Computed properties of Ca4SeTe3 (R3m)

This crystal was modelled from Mg4SeTe3 (R3m) by replacing Mg by Ca.

Structure relaxed by r2SCAN in our DFT code. Relaxed separately: the hybrid HSE06 (our DFT code), PBEsol (our DFT code) and the machine-learned potential PET-OMat-S.

Computing times, on virtual CPUs of a shared AMD EPYC server
Method | k-points | One run
r2SCAN (our DFT code) | 6×6×6 | 1.7 min on 1 CPU
PBEsol (our DFT code) | 6×6×6 | 65 s on 1 CPU
rSCAN (VASP) | 6×6×6 | not given
TASK (VASP) | 6×6×6 | not given
HISS (our DFT code) | 6×6×6 | 81 s on 12 CPUs
HSE06 (our DFT code) | 6×6×6 | 60 s on 12 CPUs
PET-OMat-S | n/a | under 1 s on 1 CPU
One run is the wall time to compute the 8-atom cell from scratch, at fixed geometry with those k-points, plus any analysis of its bands, orbitals and charges, which differs between methods.

Spin-orbit coupling is left out of the properties listed below, though the crystal holds Te.

Property | r2SCAN | HSE06 | PBEsol | PET-OMat-S
Band gap (eV) | 3.21 | 3.54 | 2.72 | n/a
Formation energy (eV/atom) | −1.725 | −1.662 | −1.430 | −1.492
Volume per atom (Å³) | 41.88 | 42.16 | 40.62 | 42.49
Bulk modulus (GPa) | n/a | n/a | 28 | 26
Harmonic-mean electron mass (m_e) | 1.083 | 0.308 | 0.304 | n/a
Harmonic-mean hole mass (m_e) | n/a | 1.67 | n/a | n/a
Shear modulus (GPa) | n/a | n/a | 3 | 4
Debye temperature from elasticity (K) | n/a | n/a | 94 | 109

In r2SCAN the gap is indirect; the valence edge is mainly Te p; the conduction edge is mainly Ca d and Ca p. TASK in the program VASP disagrees on the harmonic-mean electron mass, giving 1.810 m_e.

At 0 K, r2SCAN finds no imaginary vibration at the zone centre.

data_Ca4SeTe3
_symmetry_space_group_name_H-M 'R3m'
_symmetry_Int_Tables_number 160
_cell_length_a 4.895
_cell_length_b 4.895
_cell_length_c 48.44
_cell_angle_alpha 90
_cell_angle_beta 90
_cell_angle_gamma 120
loop_
_atom_site_label
_atom_site_fract_x
_atom_site_fract_y
_atom_site_fract_z
Ca1 0 0 0.9999
Ca2 0 0 0.2471
Ca3 0 0 0.4939
Ca4 0 0 0.7409
Se1 0 0 0.6824
Te1 0 0 0.1837
Te2 0 0 0.4305
Te3 0 0 0.9369